Relaxed structures: CoPtNi2Al4

In CoPtNi2Al4, every Al atom was replaced by Si, Cu or Ag. Each began in the structure of CoPtNi2Al4, and the atoms and the lattice relaxed within its symmetry.

CoPtNi2Al4 (I4mm), relaxed in r2SCAN:
{"group": "I4mm", "cell": {"a": 4.033, "c": 12.142}, "sites": [["Al", "4b", 0, 0.5, 0.1172], ["Al", "4b", 0, 0.5, 0.3819], ["Co", "2a", 0, 0, 0.4988], ["Ni", "2a", 0, 0, 0.0004], ["Ni", "2a", 0, 0, 0.2572], ["Pt", "2a", 0, 0, 0.7455]]}

CoPtNi2Al4 (I4mm), relaxed in HSE06:
{"group": "I4mm", "cell": {"a": 4.017, "c": 12.219}, "sites": [["Al", "4b", 0, 0.5, 0.1167], ["Al", "4b", 0, 0.5, 0.3817], ["Co", "2a", 0, 0, 0.5005], ["Ni", "2a", 0, 0, 0.2622], ["Ni", "2a", 0, 0, 0.9977], ["Pt", "2a", 0, 0, 0.7428]]}

CoPtNi2Al4 (I4mm), relaxed in HISS:
{"group": "I4mm", "cell": {"a": 3.998, "c": 12.183}, "sites": [["Al", "4b", 0, 0.5, 0.1164], ["Al", "4b", 0, 0.5, 0.3819], ["Co", "2a", 0, 0, 0.5015], ["Ni", "2a", 0, 0, 0.2626], ["Ni", "2a", 0, 0, 0.9966], ["Pt", "2a", 0, 0, 0.7428]]}

CoPtNi2Si4 (I4mm), relaxed in HISS:
{"group": "I4mm", "cell": {"a": 3.632, "c": 14.187}, "sites": [["Co", "2a", 0, 0, 0.4756], ["Ni", "2a", 0, 0, 0.0169], ["Ni", "2a", 0, 0, 0.2877], ["Pt", "2a", 0, 0, 0.7268], ["Si", "4b", 0, 0.5, 0.1123], ["Si", "4b", 0, 0.5, 0.3842]]}

CoPtNi2Cu4 (I4mm), spin-polarized, relaxed in r2SCAN:
{"group": "I4mm", "cell": {"a": 3.575, "c": 14.724}, "sites": [["Co", "2a", 0, 0, 0.5003], ["Cu", "4b", 0, 0.5, 0.1217], ["Cu", "4b", 0, 0.5, 0.3783], ["Ni", "2a", 0, 0, 0.2496], ["Ni", "2a", 0, 0, 0.9997], ["Pt", "2a", 0, 0, 0.7503]]}

CoPtNi2Cu4 (I4mm), spin-polarized, relaxed in HISS (doubtful):
{"group": "I4mm", "cell": {"a": 3.657, "c": 15.037}, "sites": [["Co", "2a", 0, 0, 0.5007], ["Cu", "4b", 0, 0.5, 0.1241], ["Cu", "4b", 0, 0.5, 0.376], ["Ni", "2a", 0, 0, 0.2492], ["Ni", "2a", 0, 0, 0.9991], ["Pt", "2a", 0, 0, 0.7508]]}

CoPtNi2Ag4 (I4mm), spin-polarized, relaxed in r2SCAN:
{"group": "I4mm", "cell": {"a": 3.822, "c": 16.031}, "sites": [["Ag", "4b", 0, 0.5, 0.1219], ["Ag", "4b", 0, 0.5, 0.3782], ["Co", "2a", 0, 0, 0.5004], ["Ni", "2a", 0, 0, 0.2495], ["Ni", "2a", 0, 0, 0.9996], ["Pt", "2a", 0, 0, 0.7503]]}

CoPtNi2Ag4 (I4mm), spin-polarized, relaxed in HSE06 (doubtful):
{"group": "I4mm", "cell": {"a": 3.902, "c": 16.189}, "sites": [["Ag", "4b", 0, 0.5, 0.123], ["Ag", "4b", 0, 0.5, 0.377], ["Co", "2a", 0, 0, 0.5006], ["Ni", "2a", 0, 0, 0.2493], ["Ni", "2a", 0, 0, 0.9994], ["Pt", "2a", 0, 0, 0.7505]]}

CoPtNi2Ag4 (I4mm), spin-polarized, relaxed in HISS (doubtful):
{"group": "I4mm", "cell": {"a": 3.914, "c": 16.199}, "sites": [["Ag", "4b", 0, 0.5, 0.1235], ["Ag", "4b", 0, 0.5, 0.3765], ["Co", "2a", 0, 0, 0.5008], ["Ni", "2a", 0, 0, 0.2494], ["Ni", "2a", 0, 0, 0.9992], ["Pt", "2a", 0, 0, 0.7505]]}

CoPtNi2Si4 (I4mm), held on the lattice of CoPtNi2Al4, relaxed in PBEsol:
{"group": "I4mm", "cell": {"a": 4.034, "c": 12.109}, "sites": [["Co", "2a", 0, 0, 0.4838], ["Ni", "2a", 0, 0, 0.0132], ["Ni", "2a", 0, 0, 0.2515], ["Pt", "2a", 0, 0, 0.7517], ["Si", "4b", 0, 0.5, 0.1166], ["Si", "4b", 0, 0.5, 0.3833]]}

CoPtNi2Si4 (I4mm), held on the lattice of CoPtNi2Al4, relaxed in r2SCAN:
{"group": "I4mm", "cell": {"a": 4.033, "c": 12.144}, "sites": [["Co", "2a", 0, 0, 0.4857], ["Ni", "2a", 0, 0, 0.0146], ["Ni", "2a", 0, 0, 0.2362], ["Pt", "2a", 0, 0, 0.7583], ["Si", "4b", 0, 0.5, 0.1166], ["Si", "4b", 0, 0.5, 0.386]]}

CoPtNi2Si4 (I4mm), held on the lattice of CoPtNi2Al4, relaxed in HISS:
{"group": "I4mm", "cell": {"a": 3.998, "c": 12.182}, "sites": [["Co", "2a", 0, 0, 0.4874], ["Ni", "2a", 0, 0, 0.0137], ["Ni", "2a", 0, 0, 0.2248], ["Pt", "2a", 0, 0, 0.7667], ["Si", "4b", 0, 0.5, 0.1154], ["Si", "4b", 0, 0.5, 0.3883]]}
